Relaxed structures: ScNi6AsP3

A uniaxial stress strained ScNi6AsP3 along [0001]. Positive strain is tensile. Indices refer to the conventional cell of the ordered crystal (P-6m2). The atoms and the rest of the lattice relaxed, so that the only stress is the imposed one.

ScNi6AsP3 (P-6m2), -2.4% uniaxial strain along [0001], relaxed in PBE (Quantum ESPRESSO):
{"group": "P-6m2", "cell": {"a": 6.763, "c": 3.466}, "sites": [["As", "1e", "2/3", "1/3", 0], ["Ni", "3j", 0.0813, 0.5406, 0], ["Ni", "3k", 0.3832, 0.1916, 0.5], ["P", "3k", 0.1848, 0.3695, 0.5], ["Sc", "1a", 0, 0, 0]]}

ScNi6AsP3 (P-6m2), -1.2% uniaxial strain along [0001], relaxed in PBE (Quantum ESPRESSO):
{"group": "P-6m2", "cell": {"a": 6.731, "c": 3.509}, "sites": [["As", "1e", "2/3", "1/3", 0], ["Ni", "3j", 0.0812, 0.5406, 0], ["Ni", "3k", 0.3849, 0.1924, 0.5], ["P", "3k", 0.185, 0.3699, 0.5], ["Sc", "1a", 0, 0, 0]]}

ScNi6AsP3 (P-6m2), +1.2% uniaxial strain along [0001], relaxed in PBE (Quantum ESPRESSO):
{"group": "P-6m2", "cell": {"a": 6.681, "c": 3.594}, "sites": [["As", "1e", "2/3", "1/3", 0], ["Ni", "3j", 0.0809, 0.5405, 0], ["Ni", "3k", 0.3875, 0.1937, 0.5], ["P", "3k", 0.1853, 0.3705, 0.5], ["Sc", "1a", 0, 0, 0]]}

ScNi6AsP3 (P-6m2), +2.4% uniaxial strain along [0001], relaxed in PBE (Quantum ESPRESSO):
{"group": "P-6m2", "cell": {"a": 6.659, "c": 3.636}, "sites": [["As", "1e", "2/3", "1/3", 0], ["Ni", "3j", 0.0808, 0.5404, 0], ["Ni", "3k", 0.3885, 0.1943, 0.5], ["P", "3k", 0.1854, 0.3708, 0.5], ["Sc", "1a", 0, 0, 0]]}

ScNi6AsP3 (P-6m2), +2.4% uniaxial strain along [0001], other dimensions held, relaxed in PBE (Quantum ESPRESSO):
{"group": "P-6m2", "cell": {"a": 6.706, "c": 3.636}, "sites": [["As", "1e", "2/3", "1/3", 0], ["Ni", "3j", 0.081, 0.5405, 0], ["Ni", "3k", 0.3875, 0.1938, 0.5], ["P", "3k", 0.1851, 0.3701, 0.5], ["Sc", "1a", 0, 0, 0]]}
